Crystal record: BiSb3TeS5 (Pm)

BiSb3TeS5 was derived from BiSb3S6 (P21/m) by replacing 16.7% of the S by Te in an ordered pattern.

Method
Structure relaxed by PBEsol in the program VASP. Also run on that structure: the hybrid HSE06 (PySCF).

Computing times, on virtual CPUs of a shared Intel Xeon server
Method | k-points | One run
PBEsol (VASP) | 2×5×2 | not given
r2SCAN (VASP) | 2×5×2 | not given
MS0 (VASP) | 2×5×2 | not given
CAM-B3LYP (VASP) | 1×3×1 | not given
HSE06 (PySCF) | 1×3×1 | 29 min on 1 CPU
One run is the wall time to compute the 20-atom cell from scratch, at fixed geometry with those k-points, plus any analysis of its bands, orbitals and charges, which differs between methods.

The HSE06 k-mesh misses a band edge, which was reached by a step of 0.21 eV along the PBEsol bands. Spin-orbit coupling is left out of the properties listed below, though the crystal holds Bi, Sb and Te. The formation energy's elemental references include the S8 molecule.

Properties
Property | Method and value
Band gap (eV) | PBEsol gives 0.35, HSE06 gives 0.82
Formation energy (eV/atom) | PBEsol gives −0.248
Volume per atom (Å³) | PBEsol gives 25.75
Harmonic-mean electron mass (m_e) | PBEsol gives 0.247

In PBEsol the gap is indirect; the valence edge is mainly S p and Te p. CAM-B3LYP typically makes a semiconductor's gap 2.5 eV too wide. The hybrid CAM-B3LYP in the program VASP disagrees on the band gap, giving 3.24 eV. The machine-learned potential MACE-MPA-0 disagrees on the volume per atom, giving 29.29 Å³.

Stability
Its PBEsol energy of mixing from BiSb3S6 and BiSb3Te6 in the P21/m structure is +26 meV/atom.

Structure
The crystal is monoclinic (Pm). Its primitive cell in fractional coordinates:
a, b, c = 11.849, 3.926, 11.511 Å; α, β, γ = 90°, 105.91°, 90°
Te 0.1354 0.75 0.4922
Te 0.5978 0.75 0.9077
S 0.8745 0.25 0.5379
S 0.2348 0.75 0.8061
S 0.7398 0.25 0.1933
S 0.6072 0.75 0.4248
S 0.4165 0.25 0.5756
S 0.3798 0.25 0.0635
S 0.7842 0.75 0.7613
S 0.2184 0.25 0.2383
S 0.9628 0.75 0.112
S 0.0332 0.25 0.8874
Sb 0.357 0.75 0.4248
Sb 0.6685 0.25 0.5772
Sb 0.5921 0.75 0.1522
Sb 0.3854 0.25 0.8482
Sb 0.9642 0.75 0.6913
Sb 0.036 0.25 0.3052
Bi 0.1822 0.75 0.0282
Bi 0.8303 0.25 0.9727